Crystal record: ScHf2C3 (P-3m1)

The starting structure is that of HfC (Fm-3m), with 1/3 of the Hf replaced by Sc in one ordered arrangement.

How was it computed?
GPAW relaxed the cell in PBEsol, with GPAW's PBE PAW data sets, plane waves to 500 eV, Gaussian smearing of 0.1 eV. A copy was also relaxed with the machine-learned potential SevenNet-0.

Computing times, on virtual CPUs of a shared server
Method | k-points | One run
PBEsol (GPAW) | 13×13×5 | 6.6 min on 2 CPUs
SevenNet-0 | n/a | under 1 s on 1 CPU
One run is the wall time to compute the 6-atom cell from scratch, at fixed geometry with those k-points, plus any analysis of its bands, orbitals and charges, which differs between methods.

The density of states is a broadened average over interpolated bands, and can be 20% or more from the value at the Fermi level itself. The formation energy's elemental references include diamond-cubic C.

Where are the atoms?
Trigonal, P-3m1 (No. 164), with a = 3.268 Å, c = 8.001 Å
C 2d (1/3, 2/3, 0.172), 1b (0, 0, 1/2)
Sc 1a (0, 0, 0)
Hf 2d (2/3, 1/3, 0.331)

What does the calculation predict?
Property | Method and value
Formation energy (eV/atom) | PBEsol gives −0.768, SevenNet-0 gives −0.828
Volume per atom (Å³) | PBEsol gives 12.33, SevenNet-0 gives 12.75
Bulk modulus (GPa) | SevenNet-0 gives 234
Density of states at E_F (states/eV per atom) | PBEsol gives 0.32

It has no band gap in PBEsol.

What is known of its stability?
At 0 K, SevenNet-0 finds no imaginary vibration in a supercell of 24 atoms.